Computed properties of LaGdCuO4 (Cmcm)

LaGdCuO4 was modelled from LaGdCuO4 (I4mm; itself made from La2CuO4 by substitution) by rearranging the La and Gd atoms into a pattern of space group Cmcm.

We optimised the atoms and lattice with plane-wave PBEsol, keeping the symmetry. We then ran r2SCAN on the result. For comparison we relaxed it with the machine-learned potential SevenNet-l3i5.

Computing times, on virtual CPUs of a shared Intel Xeon (Granite Rapids) server
Method | k-points | One run
PBEsol | 6×6×6 | 88 s on 8 CPUs
r2SCAN | 6×6×6 | 4.1 min on 4 CPUs
HSE06 | 3×3×3 | 3.5 min on 4 CPUs
SevenNet-l3i5 | n/a | under 1 s on 1 CPU
One run is the wall time to compute the 14-atom cell from scratch, at fixed geometry with those k-points, plus any analysis of its bands, orbitals and charges, which differs between methods.

PBEsol often misses the gap of magnetic compounds like this one. PBEsol: Without U the 4f levels lie too near the Fermi level. r2SCAN: Without U the 4f levels lie too near the Fermi level. Bulk LaGdCuO4 (Cmcm order) was computed with parallel spins. At its relaxed geometry under PBEsol, the lower of two antiparallel starts ends within 15 meV per magnetic atom, so the true order is left open.

data_LaGdCuO4
_symmetry_space_group_name_H-M 'Cmcm'
_symmetry_Int_Tables_number 63
_cell_length_a 5.535
_cell_length_b 12.178
_cell_length_c 5.523
_cell_angle_alpha 90
_cell_angle_beta 90
_cell_angle_gamma 90
loop_
_atom_site_label
_atom_site_fract_x
_atom_site_fract_y
_atom_site_fract_z
O1 0.25 0.25 0
O2 0.2579 0 0
Cu1 0 0.7495 0.25
La1 0 0.105 0.25
Gd1 0 0.4044 0.25

Property | PBEsol | SevenNet-l3i5 | r2SCAN
Formation energy (eV/atom) | −2.690 | −2.636 | n/a
Spin moment per atom (μB) | 1.00 | n/a | 1.00
Volume per atom (Å³) | 13.30 | 13.86 | n/a
Bulk modulus (GPa) | n/a | 123 | n/a

It has no band gap in PBEsol, and the states at the Fermi level are mainly O p and Cu d.

At 0 K, SevenNet-l3i5 finds it unstable, with imaginary vibration at the zone centre (down to 96i cm⁻¹). In PBEsol another ordering, of space group I4mm, lies 4 meV/atom lower.